Relaxed structures: Cs4SnGeCl12

In Cs4SnGeCl12, a fraction x of the Cl atoms was replaced by I. Every composition used one cell of 18 atoms with 12 of these sites, and the atoms and the lattice relaxed.

Cs4SnGeCl12 (R-3m), relaxed in r2SCAN:
{"group": "R-3m", "cell": {"a": 7.366, "c": 36.035}, "sites": [["Cl", "18h", 0.0193, 0.5097, 0.1273], ["Cl", "18h", 0.0367, 0.5184, 0.6295], ["Cs", "6c", 0, 0, 0.1243], ["Cs", "6c", 0, 0, 0.3742], ["Ge", "3a", 0, 0, 0], ["Sn", "3b", 0, 0, 0.5]]}

Cs4SnGeCl12 (R-3m), relaxed in r2SCAN+D3(BJ)-ATM:
{"group": "R-3m", "cell": {"a": 7.288, "c": 35.649}, "sites": [["Cl", "18h", 0.0163, 0.5081, 0.1269], ["Cl", "18h", 0.0338, 0.5169, 0.6292], ["Cs", "6c", 0, 0, 0.1244], ["Cs", "6c", 0, 0, 0.3743], ["Ge", "3a", 0, 0, 0], ["Sn", "3b", 0, 0, 0.5]]}

Cs4SnGeICl11 (Cm), relaxed in PBEsol:
{"group": "Cm", "cell": {"a": 12.694, "b": 7.487, "c": 12.6, "beta": 108.14}, "sites": [["Cl", "2a", 0.1092, 0, 0.8855], ["Cl", "2a", 0.3835, 0, 0.6232], ["Cl", "2a", 0.3844, 0.5, 0.1121], ["Cl", "4b", 0.1063, 0.2187, 0.1091], ["Cl", "4b", 0.119, 0.2673, 0.6218], ["Cl", "4b", 0.3845, 0.2323, 0.3861], ["Cl", "4b", 0.3867, 0.281, 0.8881], ["Cs", "2a", 0.1237, 0, 0.3761], ["Cs", "2a", 0.1239, 0.5, 0.8781], ["Cs", "2a", 0.3641, 0, 0.1156], ["Cs", "2a", 0.3835, 0.5, 0.6336], ["Ge", "2a", 0.4964, 0.5, 0.9988], ["I", "2a", 0.1362, 0.5, 0.3633], ["Sn", "2a", 0.0021, 0.5, 0.5033]]}

Cs4SnGeICl11 (Cm), relaxed in r2SCAN+D3(BJ)-ATM:
{"group": "Cm", "cell": {"a": 12.714, "b": 7.508, "c": 12.619, "beta": 107.98}, "sites": [["Cl", "2a", 0.1161, 0, 0.8874], ["Cl", "2a", 0.1165, 0.5, 0.3773], ["Cl", "2a", 0.3918, 0.5, 0.1151], ["Cl", "4b", 0.1137, 0.2684, 0.6137], ["Cl", "4b", 0.1143, 0.2187, 0.1117], ["Cl", "4b", 0.3806, 0.2323, 0.3778], ["Cl", "4b", 0.3947, 0.2818, 0.8919], ["Cs", "2a", 0.1164, 0, 0.3667], ["Cs", "2a", 0.1362, 0.5, 0.884], ["Cs", "2a", 0.3752, 0.5, 0.6235], ["Cs", "2a", 0.377, 0, 0.1215], ["Ge", "2a", 0.0046, 0, 0.0015], ["I", "2a", 0.3628, 0, 0.6363], ["Sn", "2a", 0.4969, 0, 0.4963]]}

Cs4SnGeI7Cl5 (P1), relaxed in PBEsol:
18
Lattice="-4.0718 6.7532 0.1542 3.9401 6.6775 0.0448 -3.805 -2.3885 -12.7689" pbc="T T T"
Ge -3.814 -2.309 -12.723
Cl -1.494 5.352 -11.337
Cl -4.156 9.13 -11.304
Cs -3.666 2.057 -11.247
I -5.943 5.264 -10.85
I -2.017 7.951 -8.13
I -1.944 0.958 -7.928
Cs -0.21 4.424 -7.924
Cl -3.733 4.269 -7.58
Sn -0.038 8.813 -6.265
Cl -0.279 6.664 -5.04
Cs -3.827 6.541 -4.782
I -2.062 9.997 -4.65
I -1.993 3.01 -4.468
I 2.017 5.895 -1.631
I -2.143 5.67 -1.387
Cl 0.21 2.064 -1.16
Cs -0.204 9.06 -1.184

Cs4SnGeI7Cl5 (P1), relaxed in r2SCAN+D3(BJ)-ATM:
18
Lattice="-4.0893 6.7975 0.1822 3.9789 6.7343 0.0665 -3.8273 -2.4588 -12.8511" pbc="T T T"
Ge -3.844 -2.356 -12.804
Cl -1.496 5.342 -11.385
Cs -3.691 2.066 -11.279
Cl -4.129 9.184 -11.32
I -5.973 5.291 -10.912
I -2.004 7.932 -8.134
I -1.958 0.919 -7.956
Cs -0.19 4.399 -7.975
Cl -3.78 4.219 -7.642
Sn -0.02 8.834 -6.272
Cl -0.236 6.697 -5.023
Cs -3.849 6.551 -4.787
I -2.048 10.025 -4.65
I -2.006 3.01 -4.51
I 2.047 5.935 -1.606
I -2.145 5.749 -1.373
Cl 0.164 2.089 -1.16
Cs -0.15 9.144 -1.15

Cs4SnGeI11Cl (Cm), relaxed in PBEsol:
{"group": "Cm", "cell": {"a": 14.046, "b": 8.072, "c": 13.928, "beta": 109.99}, "sites": [["Cl", "2a", 0.3981, 0.5, 0.1071], ["Cs", "2a", 0.1213, 0, 0.3713], ["Cs", "2a", 0.1274, 0.5, 0.8809], ["Cs", "2a", 0.3737, 0, 0.123], ["Cs", "2a", 0.3748, 0.5, 0.6269], ["Ge", "2a", 0.4975, 0.5, 0.0035], ["I", "2a", 0.1179, 0, 0.8805], ["I", "2a", 0.1257, 0.5, 0.3752], ["I", "2a", 0.3735, 0, 0.6233], ["I", "4b", 0.1192, 0.241, 0.1236], ["I", "4b", 0.1245, 0.2489, 0.6276], ["I", "4b", 0.3743, 0.2514, 0.3711], ["I", "4b", 0.3772, 0.2598, 0.8821], ["Sn", "2a", 0.4997, 0, 0.4994]]}

Cs4SnGeI11Cl (Cm), relaxed in r2SCAN+D3(BJ)-ATM:
{"group": "Cm", "cell": {"a": 14.173, "b": 8.2, "c": 14.072, "beta": 109.28}, "sites": [["Cl", "2a", 0.4007, 0.5, 0.1095], ["Cs", "2a", 0.122, 0, 0.3705], ["Cs", "2a", 0.125, 0.5, 0.8797], ["Cs", "2a", 0.3741, 0, 0.1236], ["Cs", "2a", 0.3742, 0.5, 0.627], ["Ge", "2a", 0.4973, 0.5, 0.0044], ["I", "2a", 0.1153, 0, 0.8795], ["I", "2a", 0.1263, 0.5, 0.3762], ["I", "2a", 0.3738, 0, 0.6221], ["I", "4b", 0.1188, 0.2386, 0.1212], ["I", "4b", 0.1225, 0.2522, 0.6251], ["I", "4b", 0.3771, 0.2484, 0.3722], ["I", "4b", 0.3772, 0.2628, 0.8857], ["Sn", "2a", 0.5, 0, 0.4989]]}

Cs4SnGeI12 (R-3m), relaxed in PBEsol:
{"group": "R-3m", "cell": {"a": 8.097, "c": 39.558}, "sites": [["Cs", "6c", 0, 0, 0.1245], ["Cs", "6c", 0, 0, 0.3744], ["Ge", "3a", 0, 0, 0], ["I", "18h", 0.0005, 0.5003, 0.8754], ["I", "18h", 0.0113, 0.5056, 0.6265], ["Sn", "3b", 0, 0, 0.5]]}

Cs4SnGeI12 (R-3m), relaxed in r2SCAN+D3(BJ)-ATM:
{"group": "R-3m", "cell": {"a": 8.216, "c": 40.121}, "sites": [["Cs", "6c", 0, 0, 0.1246], ["Cs", "6c", 0, 0, 0.3744], ["Ge", "3a", 0, 0, 0], ["I", "18h", 0.0034, 0.5017, 0.1252], ["I", "18h", 0.0153, 0.5077, 0.6268], ["Sn", "3b", 0, 0, 0.5]]}
